Computed properties of La7BiSb2N2 (I4/mmm)

The starting structure is a calculated one from the Alexandria database (agm004593849).

How was it computed?
The geometry is from r2SCAN (500 eV cutoff) under symmetry constraints. Values from PBEsol, the machine-learned potential PET-OMAD-S and the hybrid HSE06 follow a separate relaxation.

Computing times, on virtual CPUs of a shared Intel Xeon server
Method | k-points | One run
r2SCAN | 7×7×7 | 2.4 min on 8 CPUs
PBEsol | 7×7×7 | 79 s on 6 CPUs
r2SCAN+SOC | 7×7×7 | 6 min on 4 CPUs
HSE06 | 7×7×7 | 71 s on 16 CPUs
HSEsol | 7×7×7 | 87 s on 16 CPUs
PET-OMAD-S | n/a | under 1 s on 1 CPU
One run is the wall time to compute the 12-atom cell from scratch, at fixed geometry with those k-points, plus any analysis of its bands, orbitals and charges, which differs between methods.

HSE06 tends to make a metal's bands too wide and its moments too large, so a GGA is often nearer to measurement. The density of states is a broadened average over interpolated bands, and can be 20% or more from the value at the Fermi level itself.

What does the calculation predict?
Formation energy (eV/atom): r2SCAN gives −1.244, PBEsol gives −1.118, PET-OMAD-S gives −1.075, HSE06 gives −1.178
Bulk modulus (GPa): PBEsol gives 68
Density of states within 0.4 eV of E_F (states/eV per atom): r2SCAN gives 0.77, PBEsol gives 0.79, HSE06 gives 0.62
Shear modulus (GPa): PBEsol gives 32

What is known of its stability?
At 0 K, PBEsol finds no imaginary vibration at the zone centre, though PET-OMAD-S finds a vibration that is very soft or unstable.

Where are the atoms?
The crystal is tetragonal (I4/mmm). Its primitive cell in fractional coordinates:
a, b, c = 5.043, 5.043, 13.889 Å; α, β, γ = 100.46°, 79.54°, 90°
N 0.102 0.898 0.796
N 0.898 0.102 0.204
Sb 0.319 0.681 0.3619
Sb 0.681 0.319 0.6381
La 0 0 0
La 0.1934 0.8066 0.6131
La 0.8066 0.1934 0.3869
La 0.5917 0.9083 0.8166
La 0.4083 0.0917 0.1834
La 0.0917 0.4083 0.8166
La 0.9083 0.5917 0.1834
Bi 0.5 0.5 0